Relaxed structures: ScPt2Zn

Films of ScPt2Zn were cut with (10-10) or (11-20) faces. Each has the bulk's composition, and bare surfaces. Indices refer to the conventional cell of the ordered crystal (P63/mmc). The in-plane lattice was held at the bulk's, and all atoms relaxed.

ScPt2Zn (P63/mmc), relaxed in PBEsol:
{"group": "P6_3/mmc", "cell": {"a": 4.257, "c": 8.494}, "sites": [["Pt", "4f", "1/3", "2/3", 0.5892], ["Sc", "2c", "1/3", "2/3", 0.25], ["Zn", "2a", 0, 0, 0]]}

The (10-10) surface of ScPt2Zn (P63/mmc), 11.1 Å film, relaxed in r2SCAN:
24
Lattice="4.2691 0 0 0 8.5965 0 0 0 22.8287" pbc="T T F"
Pt 0 5.116 6.577
Pt 0 7.778 6.577
Sc 0 2.149 6.771
Zn 2.135 0.003 7.587
Zn 2.135 4.295 7.587
Sc 0 6.447 8.935
Pt 0 0.755 8.958
Pt 0 3.543 8.958
Pt 2.135 5.058 10.145
Pt 2.135 7.837 10.145
Sc 2.135 2.149 10.203
Zn 0 0 11.414
Zn 0 4.298 11.414
Sc 2.135 6.447 12.625
Pt 2.135 0.76 12.684
Pt 2.135 3.539 12.684
Sc 0 2.149 13.893
Pt 0 5.053 13.871
Pt 0 7.841 13.871
Zn 2.135 4.301 15.242
Zn 2.135 8.594 15.242
Sc 0 6.447 16.058
Pt 0 0.818 16.252
Pt 0 3.48 16.252

The (10-10) surface of ScPt2Zn (P63/mmc), 11.1 Å film, relaxed in PBEsol:
24
Lattice="4.2573 0 0 0 8.4935 0 0 0 22.8287" pbc="T T F"
Pt 0 5.053 6.595
Pt 0 7.687 6.595
Sc 0 2.123 6.777
Zn 2.129 0.007 7.603
Zn 2.129 4.24 7.603
Sc 0 6.37 8.943
Pt 0 0.743 8.964
Pt 0 3.503 8.964
Pt 2.129 4.99 10.149
Pt 2.129 7.75 10.149
Sc 2.129 2.123 10.21
Zn 0 0 11.414
Zn 0 4.247 11.414
Sc 2.129 6.37 12.619
Pt 2.129 0.744 12.68
Pt 2.129 3.503 12.68
Sc 0 2.123 13.886
Pt 0 4.99 13.865
Pt 0 7.75 13.865
Zn 2.129 4.254 15.226
Zn 2.129 8.486 15.226
Sc 0 6.37 16.052
Pt 0 0.806 16.233
Pt 0 3.44 16.233

The (11-20) surface of ScPt2Zn (P63/mmc), 10.6 Å film, relaxed in r2SCAN:
40
Lattice="8.5965 0 0 0 7.3943 0 0 0 21.5119" pbc="T T F"
Pt 0.775 1.25 6.541
Pt 3.523 1.25 6.541
Zn 0 3.697 6.473
Zn 4.298 3.697 6.473
Pt 5.074 6.145 6.541
Pt 7.821 6.145 6.541
Sc 6.447 1.125 6.678
Sc 2.149 6.27 6.678
Zn 0 0 8.629
Zn 4.298 0 8.629
Sc 2.149 2.466 8.587
Pt 5.076 2.474 8.623
Pt 7.819 2.474 8.623
Pt 0.778 4.92 8.623
Pt 3.52 4.92 8.623
Sc 6.447 4.928 8.587
Pt 0.778 1.235 10.756
Pt 3.52 1.235 10.756
Sc 6.447 1.248 10.756
Zn 0 3.697 10.756
Zn 4.298 3.697 10.756
Sc 2.149 6.146 10.756
Pt 5.077 6.159 10.756
Pt 7.818 6.159 10.756
Zn 0 0 12.883
Zn 4.298 0 12.883
Sc 2.149 2.466 12.925
Pt 5.076 2.474 12.888
Pt 7.819 2.474 12.888
Pt 0.778 4.92 12.888
Pt 3.52 4.92 12.888
Sc 6.447 4.928 12.925
Sc 6.447 1.125 14.833
Sc 2.149 6.27 14.833
Pt 0.775 1.25 14.97
Pt 3.523 1.25 14.97
Zn 0 3.697 15.039
Zn 4.298 3.697 15.039
Pt 5.074 6.145 14.97
Pt 7.821 6.145 14.97

The (11-20) surface of ScPt2Zn (P63/mmc), 10.6 Å film, relaxed in PBEsol:
40
Lattice="8.4935 0 0 0 7.3738 0 0 0 21.5119" pbc="T T F"
Zn 0 3.687 6.472
Zn 4.247 3.687 6.472
Pt 0.762 1.241 6.551
Pt 3.485 1.241 6.551
Pt 5.009 6.133 6.551
Pt 7.732 6.133 6.551
Sc 6.37 1.122 6.69
Sc 2.123 6.252 6.69
Zn 0 0 8.638
Zn 4.247 0 8.638
Sc 2.123 2.457 8.592
Pt 5.009 2.469 8.628
Pt 7.732 2.469 8.628
Pt 0.762 4.905 8.628
Pt 3.485 4.905 8.628
Sc 6.37 4.917 8.592
Pt 0.762 1.233 10.756
Pt 3.485 1.233 10.756
Sc 6.37 1.245 10.756
Zn 0 3.687 10.756
Zn 4.247 3.687 10.756
Sc 2.123 6.129 10.756
Pt 5.009 6.141 10.756
Pt 7.731 6.141 10.756
Zn 0 0 12.874
Zn 4.247 0 12.874
Sc 2.123 2.457 12.92
Pt 5.009 2.469 12.884
Pt 7.732 2.469 12.884
Pt 0.762 4.905 12.884
Pt 3.485 4.905 12.884
Sc 6.37 4.917 12.92
Sc 6.37 1.122 14.822
Sc 2.123 6.252 14.822
Pt 0.762 1.241 14.961
Pt 3.485 1.241 14.961
Zn 0 3.687 15.04
Zn 4.247 3.687 15.04
Pt 5.009 6.133 14.961
Pt 7.732 6.133 14.961
